Magnetic moments of YNi3Sn2 (P-62m)

The starting structure is Materials Project mp-1216216.

Method
VASP relaxed the atoms and the lattice in PBE, with PBE PAW potentials (Ni_pv, Y_sv, Sn_d), a 520 eV cutoff, Gaussian smearing of 0.1 eV and 3×3×6 k-points along the computed cell's own vectors. The spins are collinear and spin–orbit coupling is left out, so no moment has an orbital part. An atom's moment is the part within a sphere round it, so the atoms' moments needn't add up to the cell's.

Computing times, on virtual CPUs of a shared Intel Xeon server
Method | k-points | Work | Runs | Total CPU time
PBE (VASP) | 3×3×6 | 1 cell of 18 atoms, relaxed | 5 | 3.4 h
A total includes any relaxation, mostly from another method's geometry, and further runs for band edges, spin states, other properties or references, whose cells and meshes can differ.

The PBE formation energy is against the pure elements, each relaxed by the same method, and has no fitted corrections. In a test on known compounds, such values lay typically 0.05 eV per atom from measured enthalpies, and over 0.18 in one case of ten. It doesn't show whether the crystal is stable against other compounds.

Structure
The crystal is hexagonal (P-62m). Its 18-atom cell in fractional coordinates:
a, b, c = 9.274, 9.274, 4.248 Å; α, β, γ = 90°, 90°, 120°
Ni 0.1678 0.3746 0
Ni 0.6254 0.7932 0
Ni 0.2068 0.8322 0
Ni 0.7932 0.6254 0
Ni 0.8322 0.2068 0
Ni 0.3746 0.1678 0
Ni 0.7051 0 0.5
Ni 0 0.7051 0.5
Ni 0.2949 0.2949 0.5
Y 0.3333 0.6667 0.5
Y 0.6667 0.3333 0.5
Y 0 0 0
Sn 0.2559 0 0.5
Sn 0 0.2559 0.5
Sn 0.7441 0.7441 0.5
Sn 0.5291 0 0
Sn 0 0.5291 0
Sn 0.4709 0.4709 0

Spin moments in μB, in the same order of atoms:
PBE: 0.00 0.00 0.00 0.00 0.00 0.00 0.00 0.00 0.00 0.00 0.00 0.00 0.00 0.00 0.00 0.00 0.00 0.00

Results
Property | Method and value
Net spin moment of the 18-atom cell | PBE gives 0.00 μB
Formation energy | PBE gives −0.451 eV/atom
Volume | PBE gives 17.58 Å³ per atom

In PBE the state given has no atom with a moment of 0.1 μB or more, and no gap or one of under 0.1 eV. Its spins started with sizes of 1.5 μB on Ni. The crystal was first relaxed from a start with parallel spins, and two other patterns of signs were then tried at that geometry. Both ended with much the same moments as the first. An order that wasn't tried may lie lower. The relaxation kept the symmetry of the atoms and their starting spins. Any distortions of under 0.02 Å were then averaged out.